Relaxed structures from a DFT study of interstitial Fe in GaP (F-43m)

They can include metastable forms and reference structures, such as a clean host or a free molecule. Learned potentials proposed many of the starting structures, and made any amorphous part.

A periodic cell (FeGa27P27, charge -2), relaxed in r2SCAN:
55
Lattice="-8.178 0 8.178 0 8.178 8.178 -8.178 8.178 0" pbc="T T T"
Ga -2.677 2.645 0.05
Ga -8.162 10.822 2.748
Ga -2.697 5.425 2.773
Ga -5.426 8.129 2.752
Ga -2.858 0.079 2.919
P -4.076 4.078 4.135
P -6.806 6.778 4.112
P -9.545 9.572 4.202
Ga -8.188 2.706 5.502
Ga -10.867 5.428 5.481
Ga -5.424 5.458 5.493
Ga -2.67 8.118 5.519
Ga -8.146 8.159 5.474
Ga -5.387 10.841 5.456
Ga -13.742 8.147 5.62
Ga -10.851 10.998 5.599
P -6.752 9.496 6.822
P -6.788 4.066 6.857
P -9.513 6.803 6.856
P -4.038 6.762 6.886
P -12.26 9.544 6.878
P -9.386 12.347 6.893
Ga -13.47 5.371 8.163
Ga -8.148 5.433 8.22
Ga -10.871 8.19 8.223
Ga -5.401 8.157 8.211
Ga -8.114 10.882 8.182
Ga -13.612 10.889 8.259
Ga -10.836 13.659 8.331
Ga -8.226 16.248 8.319
Fe -8.441 13.825 8.499
P -6.844 12.379 9.432
P -9.509 4.047 9.579
P -12.211 6.788 9.565
P -6.779 6.8 9.584
P -14.976 9.473 9.563
P -9.491 9.552 9.566
P -4.135 9.578 9.61
P -12.232 12.26 9.59
P -9.693 15.17 9.758
Ga -8.151 8.183 10.943
Ga -10.86 10.899 10.941
Ga -5.549 11.01 10.893
Ga -13.595 13.602 10.948
Ga -8.248 13.682 10.902
P -14.926 12.169 12.239
P -9.487 6.783 12.294
P -12.195 9.47 12.288
P -6.807 9.549 12.32
P -9.507 12.27 12.302
P -12.342 14.969 12.414
Ga -16.274 13.545 13.568
P -12.159 12.17 14.986
P -9.479 9.47 15.06
P -15.015 14.797 15.095

A periodic cell (FeGa27P27, atomic moments summing to 2 μB), relaxed in r2SCAN:
55
Lattice="-8.178 0 8.178 0 8.178 8.178 -8.178 8.178 0" pbc="T T T"
Ga -0.027 2.705 2.726
Ga -2.754 5.421 2.721
Ga -5.482 8.167 2.723
P -4.117 4.062 4.089
P -6.833 6.798 4.097
P -9.567 9.516 4.089
Ga -2.755 8.097 5.449
Ga -8.2 13.598 5.45
Ga -2.753 2.702 5.452
Ga -5.485 5.42 5.453
Ga -8.203 8.157 5.452
Ga -5.499 10.873 5.475
P -6.848 4.059 6.815
P -9.558 6.794 6.824
P -4.123 6.776 6.822
P -12.294 9.515 6.816
P -6.84 9.507 6.827
P -9.566 12.24 6.816
Ga -5.479 2.705 8.177
Ga -8.207 5.423 8.177
Ga -5.481 8.142 8.18
Ga -10.93 8.156 8.179
Ga -0.033 8.171 8.172
Ga -8.203 10.88 8.178
Ga -2.778 10.879 8.203
Ga -10.933 13.598 8.181
Ga -5.499 13.639 8.192
P -9.568 4.06 9.536
P -12.286 6.798 9.55
P -6.84 6.777 9.542
P -15.022 9.522 9.538
P -9.553 9.505 9.541
P -4.13 9.508 9.542
P -12.292 12.237 9.547
P -6.843 12.237 9.542
P -9.578 14.978 9.529
Ga -8.202 8.141 10.902
Ga -2.756 8.157 10.902
Ga -10.906 10.873 10.879
Ga -5.481 10.881 10.904
Ga -13.655 13.599 10.906
Ga -8.193 13.639 10.885
P -9.561 6.775 12.26
P -12.28 9.514 12.276
P -6.843 9.508 12.255
P -15.012 12.236 12.268
P -9.56 12.272 12.257
P -12.302 14.972 12.259
Ga -5.481 8.157 13.628
Fe -10.932 10.828 13.629
Ga -8.183 10.878 13.606
Ga -10.93 13.647 13.632
P -9.589 9.523 14.976
P -12.304 12.273 15.002
P -15.031 14.978 14.983

A periodic cell (FeGa27P27, charge -1, atomic moments summing to 1.5 μB), relaxed in r2SCAN:
55
Lattice="-8.178 0 8.178 0 8.178 8.178 -8.178 8.178 0" pbc="T T T"
Ga -0.025 2.703 2.726
Ga -2.749 5.436 2.727
Ga -5.468 8.174 2.735
P -4.117 4.064 4.086
P -6.836 6.791 4.086
P -9.57 9.506 4.088
Ga -2.752 2.701 5.45
Ga -0.028 5.435 5.447
Ga -2.756 8.172 5.446
Ga -5.475 5.435 5.453
Ga -8.21 8.133 5.453
Ga -5.495 10.88 5.479
P -6.835 4.066 6.814
P -9.578 6.765 6.807
P -4.109 6.801 6.809
P -12.293 9.507 6.811
P -6.847 9.503 6.817
P -9.564 12.241 6.815
Ga -8.21 5.423 8.172
Ga -2.754 5.433 8.174
Ga -10.933 8.134 8.173
Ga -5.481 8.148 8.178
Ga -0.049 8.183 8.153
Ga -13.656 10.877 8.18
Ga -8.2 10.877 8.18
Ga -2.781 10.889 8.207
Ga -5.498 13.61 8.191
P -9.569 4.067 9.545
P -12.297 6.788 9.546
P -6.842 6.779 9.543
P -15.024 9.514 9.538
P -9.565 9.503 9.529
P -12.291 12.245 9.54
P -6.844 12.233 9.544
P -9.566 14.975 9.529
P -4.121 9.501 9.55
Ga -8.207 8.153 10.9
Ga -10.902 10.883 10.878
Ga -5.484 10.876 10.901
Ga -13.651 13.603 10.912
Ga -8.198 13.614 10.887
Ga -10.937 16.309 10.908
P -9.534 12.269 12.235
P -9.571 6.801 12.271
P -6.838 9.505 12.264
P -12.292 9.555 12.256
P -15.018 12.242 12.273
P -12.279 14.938 12.287
Fe -10.934 10.858 13.63
Ga -8.181 10.891 13.607
Ga -10.924 13.547 13.64
Ga -13.658 16.312 13.626
P -9.584 9.563 14.982
P -12.326 12.271 15.031
P -15.03 14.972 14.995

A periodic cell (FeGa64P64, charge +2, atomic moments summing to 3.6 μB), relaxed in r2SCAN:
129
Lattice="-10.904 0 10.904 0 10.904 10.904 -10.904 10.904 0" pbc="T T T"
Ga -0.001 -0.001 0
Ga -5.449 2.719 2.729
Ga -10.903 13.627 2.727
P -4.069 4.069 4.08
P -6.784 6.81 4.082
P -9.552 9.549 4.076
P -12.267 12.262 4.086
Fe -8.2 5.485 5.43
Ga -5.344 5.455 5.451
Ga -8.178 8.272 5.451
Ga -16.349 10.888 5.459
Ga -10.904 10.916 5.455
Ga -13.614 13.62 5.461
P -6.821 4.087 6.808
P -9.547 6.811 6.845
P -4.068 6.824 6.834
P -12.273 9.545 6.802
P -6.8 9.546 6.829
P -14.994 12.267 6.812
P -9.538 12.264 6.816
P -12.261 14.989 6.816
Ga -10.9 2.719 8.181
Ga -10.966 8.239 8.235
Ga -5.445 8.177 8.185
Ga 0.001 8.178 8.178
Ga -19.073 10.888 8.185
Ga -13.634 10.907 8.183
Ga -8.178 10.914 8.181
Ga -2.724 10.904 8.182
Ga -16.32 13.61 8.215
Ga -10.902 13.626 8.178
Ga -5.451 13.628 8.177
Ga -13.611 16.348 8.185
Ga -8.179 5.455 8.286
P -12.269 6.798 9.545
P -14.99 9.536 9.541
P -9.527 9.541 9.546
P -4.089 9.54 9.54
P -17.72 12.266 9.541
P -12.265 12.262 9.543
P -6.81 12.263 9.543
P -14.986 15 9.548
P -9.539 14.989 9.538
P -12.268 17.723 9.544
P -9.549 4.069 9.562
P -6.796 6.823 9.561
Ga -10.903 5.45 10.919
Ga -13.629 8.182 10.906
Ga -8.178 8.176 10.919
Ga -2.725 8.183 10.905
Ga -16.348 10.905 10.9
Ga -10.908 10.903 10.908
Ga -5.448 10.903 10.905
Ga -19.072 13.62 10.92
Ga -13.631 13.622 10.902
Ga -8.181 13.623 10.891
Ga -2.724 13.623 10.904
Ga -16.348 16.348 10.923
Ga -10.906 16.35 10.886
P -12.268 4.082 12.266
P -14.989 6.797 12.265
P -9.538 6.811 12.271
P -17.731 9.546 12.259
P -12.265 9.536 12.269
P -6.811 9.541 12.266
P -20.447 12.263 12.267
P -14.991 12.263 12.269
P -9.532 12.265 12.269
P -4.091 12.269 12.27
P -17.718 14.99 12.273
P -12.276 15.005 12.257
P -6.803 14.975 12.257
P -14.988 17.723 12.267
P -9.555 17.729 12.252
P -12.264 20.444 12.269
Ga -8.176 16.362 13.53
Ga -13.614 5.45 13.632
Ga -16.301 8.239 13.566
Ga -10.901 8.175 13.632
Ga -19.078 10.916 13.629
Ga -13.627 10.903 13.625
Ga -8.18 10.889 13.629
Ga -2.726 10.904 13.627
Ga -16.355 13.627 13.632
Ga -10.955 13.601 13.576
Ga -19.08 16.355 13.637
Ga -13.646 16.351 13.628
Ga -16.354 19.082 13.63
Ga -10.908 19.084 13.626
P -12.262 6.811 14.995
P -14.988 9.54 15.006
P -9.539 9.536 14.994
P -6.799 12.242 14.983
P -17.719 12.265 14.995
P -12.264 12.265 15
P -20.446 14.988 14.991
P -14.994 14.989 14.995
P -9.534 14.965 15
P -17.715 17.72 14.992
P -12.28 17.729 14.979
P -14.989 20.444 14.99
Ga -13.614 8.176 16.355
Ga -16.353 10.915 16.354
Ga -10.904 10.889 16.353
Ga -8.177 13.522 16.358
Ga -19.082 13.632 16.356
Ga -13.641 13.623 16.351
Ga -21.801 16.354 16.357
Ga -16.36 16.354 16.356
Ga -11.003 16.362 16.358
Ga -19.081 19.076 16.357
Ga -13.644 19.081 16.359
P -12.268 9.541 17.723
P -9.55 12.241 17.736
P -14.99 12.262 17.723
P -17.716 14.988 17.721
P -12.277 14.976 17.731
P -20.446 17.72 17.722
P -14.994 17.715 17.72
P -17.718 20.438 17.72
Ga -19.082 16.354 19.076
Ga -13.643 16.354 19.083
Ga -16.355 19.079 19.082
P -12.261 12.268 20.442
P -14.99 14.985 20.448
P -17.719 17.715 20.443
P -20.447 20.444 20.448
Ga -16.355 16.355 21.794
Ga -19.078 19.081 21.793

A periodic cell (FeGa64P64, atomic moments summing to 2.1 μB), relaxed in r2SCAN:
129
Lattice="-10.904 0 10.904 0 10.904 10.904 -10.904 10.904 0" pbc="T T T"
Ga -0.001 0.001 0.001
Ga -2.725 2.726 0.001
Ga -2.726 0.001 2.726
Ga -5.452 2.727 2.727
Ga -0.001 2.725 2.725
Ga -8.177 5.454 2.724
Ga -2.727 5.451 2.726
Ga -10.904 8.179 2.726
Ga -5.453 8.177 2.723
Ga -8.18 10.904 2.726
P -4.09 4.09 4.09
P -6.815 6.816 4.088
P -9.54 9.54 4.09
P -12.267 12.267 4.089
Ga -8.177 2.725 5.453
Ga -2.727 2.727 5.452
Ga -10.906 5.454 5.454
Ga -5.453 5.454 5.452
Ga -8.177 8.178 5.453
Ga -2.722 8.177 5.453
Ga -10.904 10.904 5.451
Ga -5.453 10.907 5.453
P -6.815 4.089 6.815
P -9.541 6.816 6.815
P -4.089 6.816 6.814
P -12.267 9.54 6.812
P -6.815 9.542 6.815
P -14.993 12.268 6.814
P -9.539 12.267 6.811
P -12.267 14.994 6.813
Ga -10.904 2.727 8.178
Ga -5.454 2.725 8.177
Ga -8.178 5.454 8.177
Ga -2.725 5.455 8.176
Ga -16.308 8.23 8.226
Ga -10.907 8.177 8.177
Ga -5.453 8.178 8.177
Ga -13.621 10.913 8.17
Ga -8.178 10.906 8.177
Ga -2.726 10.904 8.18
Ga -10.911 13.623 8.168
Ga -8.227 16.308 8.227
P -9.54 4.09 9.54
P -12.268 6.812 9.54
P -6.816 6.816 9.541
P -9.537 9.536 9.537
P -4.09 9.54 9.54
P -17.721 12.267 9.54
P -12.267 12.269 9.544
P -6.812 12.266 9.54
P -14.997 14.998 9.536
P -12.268 17.721 9.54
P -14.971 9.564 9.564
P -9.563 14.97 9.563
Ga -8.178 2.727 10.903
Ga -10.904 5.452 10.903
Ga -5.454 5.454 10.905
Ga -13.623 8.171 10.912
Ga -8.177 8.177 10.907
Ga -2.726 8.179 10.903
Ga -16.365 10.913 10.913
Ga -10.899 10.9 10.898
Ga -5.451 10.904 10.904
Ga -13.636 13.636 10.899
Ga -8.169 13.623 10.911
Ga -10.912 16.366 10.912
P -12.267 4.09 12.267
P -14.994 6.811 12.266
P -9.54 6.812 12.268
P -17.722 9.54 12.268
P -12.268 9.546 12.267
P -6.812 9.54 12.267
P -20.445 12.268 12.266
P -14.99 12.268 12.268
P -9.545 12.269 12.266
P -4.089 12.267 12.268
P -17.721 14.993 12.267
P -12.267 14.99 12.267
P -6.812 14.994 12.268
P -14.992 17.721 12.266
P -9.54 17.722 12.268
P -12.267 20.445 12.267
Ga -10.913 8.171 13.622
Ga -13.636 10.9 13.636
Ga -8.17 10.914 13.62
Ga -16.365 13.623 13.624
Ga -10.899 13.636 13.635
Ga -19.081 16.356 13.637
Ga -13.623 16.365 13.623
Ga -16.353 19.083 13.634
P -12.265 6.811 14.994
P -14.997 9.536 14.998
P -9.564 9.565 14.969
P -17.723 12.267 14.994
P -12.268 12.268 14.989
P -6.813 12.267 14.994
P -20.448 14.992 14.99
P -14.973 14.972 14.973
P -9.537 14.997 14.998
P -17.718 17.724 14.988
P -12.266 17.721 14.993
P -14.992 20.448 14.991
Ga -8.226 8.232 16.305
Ga -16.311 16.312 16.309
Ga -10.913 10.913 16.365
Ga -19.084 13.638 16.354
Ga -13.624 13.623 16.364
Ga -21.8 16.356 16.358
Ga -13.635 19.084 16.353
Ga -16.355 21.803 16.356
P -12.267 9.541 17.722
P -14.994 12.267 17.723
P -9.541 12.267 17.721
P -17.72 14.99 17.719
P -12.268 14.993 17.722
P -20.446 17.724 17.72
Fe -17.73 17.746 17.72
P -14.99 17.724 17.717
P -17.719 20.451 17.718
Ga -16.355 13.637 19.083
Ga -13.637 16.357 19.08
Ga -21.802 19.083 19.084
Ga -19.082 21.803 19.082
P -12.267 12.268 20.445
P -14.99 14.992 20.447
P -17.722 17.724 20.448
P -20.447 20.449 20.446
Ga -16.357 16.356 21.8
Ga -19.085 19.084 21.802

A periodic cell (FeGa64P64, charge -1, atomic moments summing to 1.4 μB), relaxed in r2SCAN:
129
Lattice="-10.904 0 10.904 0 10.904 10.904 -10.904 10.904 0" pbc="T T T"
Ga -8.167 8.171 0.052
Ga -2.721 0.001 2.72
Ga -5.456 2.732 2.726
Ga -8.178 5.449 2.727
Ga -10.909 8.176 2.731
P -4.09 4.095 4.088
P -6.816 6.817 4.089
P -9.543 9.543 4.091
P -12.267 12.272 4.087
Ga -16.328 10.898 5.431
Ga -8.174 13.622 5.449
Ga -8.176 2.725 5.454
Ga -2.727 2.733 5.455
Ga -10.901 5.449 5.452
Ga -5.452 5.455 5.452
Ga -13.621 8.171 5.452
Ga -8.178 8.18 5.451
Ga -10.906 10.907 5.452
P -6.815 4.092 6.815
P -9.539 6.816 6.815
P -4.089 6.817 6.816
P -12.268 9.542 6.816
P -6.814 9.541 6.815
P -14.989 12.272 6.814
P -9.543 12.268 6.817
P -12.268 14.996 6.816
Ga -8.153 16.294 8.147
Ga -8.185 0.038 8.175
Ga -10.91 2.734 8.179
Ga -5.454 2.727 8.177
Ga -13.624 5.452 8.175
Ga -8.178 5.453 8.178
Ga -2.727 5.453 8.179
Ga -10.905 8.179 8.177
Ga -5.451 8.181 8.178
Ga -0.034 8.185 8.175
Ga -13.64 10.899 8.182
Ga -8.178 10.904 8.178
Ga -10.906 13.637 8.181
Ga -5.445 13.621 8.176
P -9.543 4.096 9.544
P -12.268 6.819 9.542
P -6.814 6.816 9.54
P -15.012 9.528 9.524
P -9.541 9.54 9.54
P -4.091 9.544 9.543
P -12.267 12.262 9.537
P -6.816 12.267 9.543
P -14.993 14.99 9.539
P -9.537 14.994 9.535
P -17.722 12.283 9.555
P -12.282 17.719 9.554
Ga -13.627 2.728 10.9
Ga -8.177 2.736 10.911
Ga -5.451 5.45 10.901
Ga -10.906 5.457 10.907
Ga -13.642 8.184 10.9
Ga -8.177 8.179 10.904
Ga -2.732 8.176 10.909
Ga -16.357 10.899 10.895
Ga -10.906 10.904 10.905
Ga -5.453 10.907 10.906
Ga -13.628 13.626 10.9
Ga -8.181 13.637 10.906
Ga -10.903 16.356 10.901
P -12.27 4.093 12.269
P -14.993 6.814 12.265
P -9.541 6.819 12.268
P -12.266 9.539 12.263
P -6.816 9.542 12.268
P -17.712 9.558 12.283
P -20.443 12.267 12.266
P -14.99 12.262 12.26
P -9.539 12.261 12.266
P -4.088 12.272 12.266
P -17.718 14.996 12.268
P -12.265 14.987 12.264
P -6.815 14.994 12.267
P -14.994 17.716 12.266
P -9.557 17.712 12.285
P -12.263 20.444 12.263
Ga -10.901 2.729 13.627
Ga -13.632 5.463 13.63
Ga -8.172 5.457 13.626
Ga -16.352 8.178 13.629
Ga -10.905 8.181 13.637
Ga -5.452 8.171 13.623
Ga -19.079 10.91 13.635
Ga -13.627 10.903 13.626
Ga -8.18 10.901 13.638
Ga -16.351 13.628 13.625
Ga -10.9 13.627 13.627
Ga -13.627 16.353 13.627
P -12.264 6.81 14.995
P -14.988 9.539 14.991
P -9.533 9.533 15.004
P -17.713 12.265 14.991
P -12.261 12.263 14.989
P -6.81 12.268 14.993
P -20.433 14.991 14.987
P -14.989 14.989 14.989
P -9.539 14.989 14.995
P -17.713 17.721 14.984
P -12.264 17.715 14.994
P -14.981 20.431 14.982
Ga -13.626 8.177 16.355
Ga -16.351 10.901 16.353
Ga -10.898 10.899 16.358
Ga -13.624 13.627 16.351
Ga -21.793 16.344 16.353
Ga -16.357 16.36 16.355
Ga -19.061 19.078 16.359
P -12.278 9.555 17.718
P -14.988 12.264 17.715
P -9.558 12.284 17.719
P -17.7 14.962 17.705
P -12.266 14.993 17.719
P -20.519 17.718 17.741
P -14.974 17.711 17.707
P -17.723 20.543 17.722
Fe -18.781 18.741 18.768
Ga -16.354 19.059 19.043
Ga -13.632 10.909 19.081
P -12.262 12.264 20.447
P -14.99 14.993 20.439
P -20.424 20.423 20.437
P -17.741 17.722 20.509
Ga -16.358 16.355 21.796
Ga -21.791 21.798 21.798

A periodic cell (FeGa64P64, charge +1, atomic moments summing to 2.8 μB), relaxed in r2SCAN:
129
Lattice="-10.904 0 10.904 0 10.904 10.904 -10.904 10.904 0" pbc="T T T"
Ga -0.001 -0.001 0
Ga -2.724 -0.001 2.723
Ga -5.446 2.723 2.723
Ga -2.731 5.438 2.72
Ga -10.903 8.177 2.724
Ga -5.46 8.171 2.723
Ga -8.179 10.904 2.726
Ga -10.904 13.625 2.725
P -4.093 4.086 4.089
P -6.818 6.81 4.088
P -9.539 9.538 4.088
P -12.267 12.265 4.089
Ga -10.902 10.902 5.449
Ga -2.726 2.724 5.45
Ga -5.455 5.449 5.452
Ga -8.177 8.177 5.451
Ga -2.73 8.168 5.455
Ga -16.348 10.898 5.451
Ga -5.455 10.904 5.454
Ga -8.177 13.628 5.453
Ga -10.9 16.342 5.455
P -6.817 4.081 6.811
P -9.539 6.809 6.81
P -4.091 6.809 6.816
P -12.265 9.536 6.811
P -6.812 9.539 6.814
P -14.992 12.265 6.814
P -9.538 12.263 6.816
P -12.269 14.989 6.817
Ga -10.905 2.722 8.182
Ga -5.452 2.724 8.176
Ga -8.176 5.449 8.174
Ga -13.633 5.458 8.184
Ga -10.905 8.17 8.167
Ga -5.452 8.176 8.177
Ga -19.082 10.897 8.184
Ga -13.63 10.898 8.168
Ga -8.173 10.903 8.172
Ga -2.728 10.904 8.18
Ga -10.902 13.627 8.171
Ga -13.631 16.353 8.179
Ga -10.901 19.075 8.185
P -9.539 4.084 9.535
P -12.262 6.817 9.544
P -6.812 6.808 9.538
P -14.997 9.545 9.535
P -9.527 9.521 9.525
P -4.089 9.539 9.537
P -17.719 12.264 9.539
P -12.273 12.267 9.532
P -6.816 12.266 9.541
P -14.99 14.984 9.541
P -9.549 15.005 9.527
P -12.268 17.714 9.542
Ga -10.873 10.914 10.832
Ga -8.177 2.724 10.901
Ga -10.908 5.438 10.896
Ga -16.348 5.457 10.899
Ga -13.655 8.167 10.877
Ga -8.173 8.168 10.897
Ga -2.726 8.177 10.902
Ga -16.364 10.898 10.902
Ga -5.447 10.904 10.898
Ga -13.629 13.624 10.903
Ga -2.728 13.627 10.902
Ga -8.142 13.695 10.866
Ga -16.352 16.352 10.902
Ga -10.905 16.357 10.905
Ga -8.177 19.077 10.902
P -9.525 6.787 12.25
P -9.497 12.274 12.222
P -12.267 4.082 12.264
P -14.988 6.818 12.27
P -17.721 9.536 12.267
P -12.254 9.524 12.277
P -6.801 9.522 12.252
P -20.443 12.265 12.264
P -15 12.267 12.259
P -4.09 12.263 12.264
P -17.715 14.988 12.264
P -12.269 14.983 12.264
P -6.802 15.004 12.273
P -14.989 17.714 12.264
P -9.541 17.714 12.266
P -12.267 20.442 12.265
Ga -10.904 8.07 13.626
Fe -10.906 10.886 13.628
Ga -8.106 10.913 13.6
Ga -16.362 13.626 13.63
Ga -10.905 13.65 13.63
Ga -19.076 16.342 13.632
Ga -13.627 16.357 13.629
Ga -8.18 16.356 13.629
Ga -16.347 19.075 13.63
Ga -13.699 10.916 13.658
P -12.281 6.789 15.006
P -15.004 9.523 15.003
P -9.553 9.525 14.976
P -17.718 12.264 14.995
P -12.313 12.279 15.038
P -6.807 12.267 14.998
P -20.443 14.986 14.992
P -15.006 15.004 14.983
P -9.539 14.983 14.993
P -17.723 17.721 14.987
P -12.266 17.715 14.991
P -14.99 20.441 14.99
Ga -10.935 10.917 16.422
Ga -8.179 13.625 16.354
Ga -13.671 13.697 16.394
Ga -16.363 16.362 16.357
Ga -10.904 16.356 16.352
Ga -19.06 19.07 16.378
Ga -13.63 19.078 16.355
P -12.278 9.522 17.729
P -14.993 12.266 17.719
P -9.534 12.267 17.724
P -17.718 14.992 17.718
P -12.259 15.004 17.731
P -20.449 17.72 17.714
P -14.994 17.716 17.719
P -17.716 20.448 17.72
Ga -16.356 13.633 19.082
Ga -19.079 16.361 19.073
Ga -16.356 19.08 19.08
P -12.269 12.264 20.443
P -14.992 14.992 20.444
P -17.717 17.716 20.441
P -20.445 20.44 20.447

A periodic cell (FeGa64P64, atomic moments summing to 2.1 μB), relaxed in r2SCAN:
129
Lattice="-10.904 0 10.904 0 10.904 10.904 -10.904 10.904 0" pbc="T T T"
Ga 0.001 0 0
Ga -2.725 2.725 0.001
Ga -8.178 8.18 0
Ga -2.726 -0.001 2.727
Ga -5.453 2.724 2.729
Ga 0 2.727 2.726
Ga -8.178 5.453 2.727
Ga -2.728 5.452 2.726
Ga -10.904 8.178 2.726
Ga -5.454 8.176 2.727
Ga -8.178 10.904 2.725
P -4.088 4.087 4.086
P -6.816 6.815 4.09
P -9.541 9.541 4.088
P -12.267 12.267 4.089
Ga -5.45 5.452 5.449
Ga -5.451 0.002 5.453
Ga -8.174 2.728 5.456
Ga -2.726 2.728 5.451
Ga -10.902 5.453 5.452
Ga 0 5.452 5.454
Ga -13.63 8.18 5.451
Ga -8.178 8.179 5.451
Ga -2.727 8.174 5.454
Ga -10.905 10.904 5.452
Ga -5.455 10.904 5.453
Ga -8.179 13.63 5.45
P -6.812 4.093 6.818
P -9.54 6.816 6.813
P -4.09 6.812 6.817
P -12.267 9.54 6.817
P -6.816 9.541 6.814
P -14.991 12.269 6.813
P -9.542 12.267 6.815
P -12.265 14.991 6.814
Ga -8.177 0.002 8.178
Ga -10.901 2.725 8.177
Ga -5.452 2.724 8.178
Ga -8.182 5.452 8.179
Ga -2.722 5.452 8.176
Ga -16.356 8.183 8.178
Ga -10.903 8.176 8.176
Ga -5.452 8.181 8.178
Ga -0.001 8.176 8.179
Ga -13.63 10.906 8.177
Ga -8.177 10.904 8.175
Ga -2.727 10.904 8.18
Ga -10.907 13.629 8.178
Ga -8.178 16.356 8.18
P -9.544 4.087 9.542
P -12.264 6.813 9.539
P -6.813 6.813 9.539
P -14.995 9.547 9.539
P -9.53 9.532 9.534
P -4.088 9.542 9.542
P -17.721 12.269 9.543
P -12.272 12.27 9.541
P -6.813 12.262 9.539
P -14.995 14.997 9.538
P -9.547 14.993 9.54
P -12.268 17.719 9.543
Ga -8.179 2.728 10.904
Ga -10.904 5.451 10.902
Ga -5.453 5.452 10.907
Ga -13.643 8.171 10.891
Ga -8.176 8.174 10.902
Ga -2.726 8.179 10.904
Ga -16.357 10.907 10.903
Ga -10.897 10.896 10.863
Ga -5.449 10.904 10.903
Ga -13.634 13.632 10.9
Ga -8.168 13.643 10.892
Ga -10.906 16.357 10.904
Ga -5.454 16.356 10.903
P -12.266 4.09 12.268
P -14.995 6.814 12.27
P -9.534 6.807 12.26
P -17.716 9.541 12.267
P -12.27 9.533 12.263
P -6.809 9.532 12.257
P -20.445 12.267 12.267
P -14.992 12.27 12.262
P -9.534 12.271 12.259
P -4.089 12.267 12.269
P -17.72 14.991 12.269
P -12.273 14.992 12.261
P -6.814 14.993 12.272
P -14.99 17.719 12.266
P -9.541 17.718 12.267
P -12.266 20.445 12.268
Ga -10.905 8.125 13.628
Fe -10.901 10.839 13.632
Ga -13.669 10.897 13.636
Ga -8.138 10.898 13.624
Ga -16.355 13.629 13.627
Ga -10.902 13.665 13.631
Ga -19.08 16.356 13.63
Ga -13.629 16.357 13.628
Ga -16.355 19.08 13.629
P -12.273 6.807 14.999
P -14.998 9.532 15.003
P -9.54 9.534 14.995
P -17.718 12.267 14.991
P -12.273 12.272 15
P -6.815 12.27 14.998
P -20.445 14.994 14.993
P -14.994 14.993 14.987
P -9.533 14.993 15
P -17.716 17.717 14.99
P -12.267 17.718 14.993
P -14.995 20.444 14.993
Ga -10.909 10.898 16.397
Ga -13.642 13.643 16.367
Ga -16.354 16.356 16.356
Ga -19.071 19.075 16.367
P -12.276 9.533 17.725
P -14.994 12.262 17.721
P -9.535 12.27 17.719
P -17.72 14.993 17.717
P -12.262 14.993 17.72
P -20.448 17.717 17.722
P -14.994 17.722 17.719
P -17.717 20.45 17.72
Ga -16.356 13.633 19.082
Ga -13.63 16.356 19.08
P -12.265 12.267 20.444
P -14.991 14.993 20.447
P -17.718 17.722 20.444
P -20.444 20.444 20.443

A periodic cell (FeGa27P27, atomic moments summing to 1.9 μB), relaxed in r2SCAN:
55
Lattice="-8.178 0 8.178 0 8.178 8.178 -8.178 8.178 0" pbc="T T T"
Ga -5.418 2.744 2.741
Ga -8.164 5.458 2.735
Ga -10.864 8.189 2.731
Ga -8.17 10.911 2.742
Ga -5.458 8.031 2.773
P -4.055 4.102 4.106
P -6.819 6.777 4.144
P -9.514 9.546 4.105
Ga -8.143 2.736 5.476
Ga -10.882 5.477 5.476
Ga -5.408 5.46 5.483
Ga -13.589 8.199 5.458
Ga -8.157 8.2 5.478
Ga -10.864 10.915 5.452
P -6.798 4.119 6.833
P -9.52 6.837 6.845
P -4.043 6.837 6.818
P -6.781 9.547 6.836
P -12.222 9.559 6.805
P -9.484 12.266 6.809
Ga -5.391 2.8 8.109
Ga -10.863 2.732 8.188
Ga -13.597 5.449 8.19
Ga -8.155 5.479 8.208
Ga -16.288 8.183 8.173
Ga -10.883 8.211 8.21
Ga -5.407 8.193 8.191
Ga -8.131 10.911 8.19
Ga -10.824 13.655 8.15
P -12.201 12.375 9.546
P -9.488 15.017 9.545
P -9.512 4.099 9.555
P -12.232 6.796 9.551
P -6.777 6.838 9.553
P -14.997 9.529 9.603
P -9.477 9.554 9.555
P -4.051 9.555 9.557
P -6.787 12.278 9.561
Fe -13.028 10.329 10.338
Ga -10.868 5.455 10.916
Ga -8.131 8.192 10.918
Ga -10.78 10.964 10.902
Ga -13.585 13.677 10.912
P -9.498 6.821 12.266
P -12.28 9.529 12.309
P -6.779 9.559 12.283
P -14.938 12.267 12.263
P -9.504 12.289 12.308
P -12.228 15.018 12.284
Ga -10.855 8.191 13.623
Ga -16.303 13.638 13.62
Ga -13.594 10.912 13.67
P -9.496 9.544 15.005
P -12.229 12.277 15.013
P -14.937 14.993 14.991

A periodic cell (FeGa27P27, charge +1, atomic moments summing to 2.8 μB), relaxed in r2SCAN:
55
Lattice="-8.178 0 8.178 0 8.178 8.178 -8.178 8.178 0" pbc="T T T"
Ga -5.466 5.437 0.067
Ga -2.654 0.06 2.691
Ga -5.426 2.706 2.737
Ga -8.158 5.435 2.724
Ga -2.705 5.425 2.736
Ga -5.424 8.139 2.727
P -4.063 4.06 4.093
P -6.787 6.781 4.084
P -9.495 9.535 4.112
Ga -8.147 2.702 5.45
Ga -10.818 5.447 5.412
Ga -8.143 8.139 5.447
Ga -5.426 5.424 5.45
Ga -2.693 8.141 5.46
Ga -13.607 8.187 5.452
Ga -5.421 10.768 5.455
Ga -10.885 10.884 5.458
Ga -8.217 13.617 5.488
P -6.787 4.058 6.808
P -9.508 6.788 6.817
P -4.061 6.78 6.81
P -12.236 9.507 6.821
P -6.798 9.485 6.831
P -9.524 12.226 6.837
Ga -8.187 0.057 8.222
Ga -10.864 2.712 8.2
Ga -8.143 5.42 8.168
Ga -10.873 8.146 8.176
Ga -5.412 8.138 8.178
Ga -13.603 10.882 8.169
Ga -8.15 10.866 8.182
Ga -10.881 13.611 8.182
P -9.514 4.082 9.543
P -12.234 6.786 9.54
P -6.793 6.788 9.532
P -9.512 9.501 9.538
P -4.078 9.533 9.53
P -12.227 12.223 9.533
P -9.518 14.976 9.539
P -14.948 9.534 9.561
P -6.808 12.224 9.555
Ga -13.568 13.623 10.839
Ga -8.147 8.147 10.901
Ga -16.344 10.889 10.892
Ga -10.869 10.866 10.899
P -12.199 14.993 12.22
P -9.514 6.79 12.261
P -12.222 9.488 12.253
P -6.796 9.509 12.26
P -14.941 12.235 12.292
P -9.509 12.227 12.252
Fe -13.6 13.583 13.633
P -9.53 9.536 14.983
P -12.262 12.23 14.972
P -15.013 14.985 15.037
